Relaxed structures: MnB2

Shear strain was applied to MnB2 between [0001] and [11-20]. The strain is the decrease of the right angle between them, in hundredths of a radian. Only the atoms relaxed in the strained cells.

MnB2 (P6/mmm), spin-polarized, relaxed in OFR2 (VASP):
{"group": "P6/mmm", "cell": {"a": 2.999, "c": 2.941}, "sites": [["B", "2d", "1/3", "2/3", 0.5], ["Mn", "1a", 0, 0, 0]]}

MnB2 (P6/mmm), +1.12% shear strain between [0001] and [11-20], spin-polarized, relaxed in r2SCAN (our DFT code):
{"group": "C2/m", "cell": {"a": 3.005, "b": 5.205, "c": 3.02, "beta": 90.64}, "sites": [["B", "4h", 0, 0.3333, 0.5], ["Mn", "2a", 0, 0, 0]]}

MnB2 (P6/mmm), +1.12% shear strain between [0001] and [11-20], spin-polarized, relaxed in PBEsol (our DFT code):
{"group": "C2/m", "cell": {"a": 2.985, "b": 5.17, "c": 2.88, "beta": 90.64}, "sites": [["B", "4h", 0, 0.3333, 0.5], ["Mn", "2a", 0, 0, 0]]}

MnB2 (P6/mmm), +1.12% shear strain between [0001] and [11-20], spin-polarized, relaxed in optB88-vdW (VASP):
{"group": "C2/m", "cell": {"a": 2.99, "b": 5.178, "c": 2.985, "beta": 90.64}, "sites": [["B", "4h", 0, 0.3333, 0.5], ["Mn", "2a", 0, 0, 0]]}

MnB2 (P6/mmm), +1.12% shear strain between [0001] and [11-20], spin-polarized, relaxed in OFR2 (VASP):
{"group": "C2/m", "cell": {"a": 2.999, "b": 5.194, "c": 2.941, "beta": 90.64}, "sites": [["B", "4h", 0, 0.3333, 0.5], ["Mn", "2a", 0, 0, 0]]}

MnB2 (P6/mmm), +1.12% shear strain between [0001] and [11-20], spin-polarized, relaxed in HSE06 (our DFT code):
{"group": "C2/m", "cell": {"a": 3.03, "b": 5.248, "c": 3.12, "beta": 90.64}, "sites": [["B", "4h", 0, 0.3333, 0.5], ["Mn", "2a", 0, 0, 0]]}

MnB2 (P6/mmm), +2.25% shear strain between [0001] and [11-20], spin-polarized, relaxed in r2SCAN (our DFT code):
{"group": "C2/m", "cell": {"a": 3.005, "b": 5.205, "c": 3.02, "beta": 91.29}, "sites": [["B", "4h", 0, 0.3333, 0.5], ["Mn", "2a", 0, 0, 0]]}

MnB2 (P6/mmm), +2.25% shear strain between [0001] and [11-20], spin-polarized, relaxed in optB88-vdW (VASP):
{"group": "C2/m", "cell": {"a": 2.99, "b": 5.178, "c": 2.985, "beta": 91.29}, "sites": [["B", "4h", 0, 0.3333, 0.5], ["Mn", "2a", 0, 0, 0]]}

MnB2 (P6/mmm), +2.25% shear strain between [0001] and [11-20], spin-polarized, relaxed in OFR2 (VASP):
{"group": "C2/m", "cell": {"a": 2.999, "b": 5.194, "c": 2.941, "beta": 91.29}, "sites": [["B", "4h", 0, 0.3333, 0.5], ["Mn", "2a", 0, 0, 0]]}

MnB2 (P6/mmm), +2.25% shear strain between [0001] and [11-20], spin-polarized, relaxed in HSE06 (our DFT code):
{"group": "C2/m", "cell": {"a": 3.03, "b": 5.248, "c": 3.12, "beta": 91.29}, "sites": [["B", "4h", 0, 0.3333, 0.5], ["Mn", "2a", 0, 0, 0]]}

MnB2 (P6/mmm), +3.38% shear strain between [0001] and [11-20], spin-polarized, relaxed in r2SCAN (our DFT code):
{"group": "C2/m", "cell": {"a": 3.006, "b": 5.205, "c": 3.021, "beta": 91.94}, "sites": [["B", "4h", 0, 0.3333, 0.5], ["Mn", "2a", 0, 0, 0]]}

MnB2 (P6/mmm), +3.38% shear strain between [0001] and [11-20], spin-polarized, relaxed in PBEsol (our DFT code):
{"group": "C2/m", "cell": {"a": 2.986, "b": 5.17, "c": 2.88, "beta": 91.94}, "sites": [["B", "4h", 0, 0.3333, 0.5], ["Mn", "2a", 0, 0, 0]]}

MnB2 (P6/mmm), +3.38% shear strain between [0001] and [11-20], spin-polarized, relaxed in optB88-vdW (VASP):
{"group": "C2/m", "cell": {"a": 2.99, "b": 5.178, "c": 2.986, "beta": 91.94}, "sites": [["B", "4h", 0, 0.3333, 0.5], ["Mn", "2a", 0, 0, 0]]}

MnB2 (P6/mmm), +3.38% shear strain between [0001] and [11-20], spin-polarized, relaxed in OFR2 (VASP):
{"group": "C2/m", "cell": {"a": 2.999, "b": 5.194, "c": 2.941, "beta": 91.94}, "sites": [["B", "4h", 0, 0.3333, 0.5], ["Mn", "2a", 0, 0, 0]]}

MnB2 (P6/mmm), +3.38% shear strain between [0001] and [11-20], spin-polarized, relaxed in HSE06 (our DFT code):
{"group": "C2/m", "cell": {"a": 3.03, "b": 5.248, "c": 3.12, "beta": 91.94}, "sites": [["B", "4h", 0, 0.3333, 0.5], ["Mn", "2a", 0, 0, 0]]}

MnB2 (P6/mmm), +3.38% shear strain between [0001] and [11-20], spin-polarized, relaxed in HISS (our DFT code):
{"group": "C2/m", "cell": {"a": 3.033, "b": 5.253, "c": 3.193, "beta": 91.94}, "sites": [["B", "4h", 0, 0.3333, 0.5], ["Mn", "2a", 0, 0, 0]]}
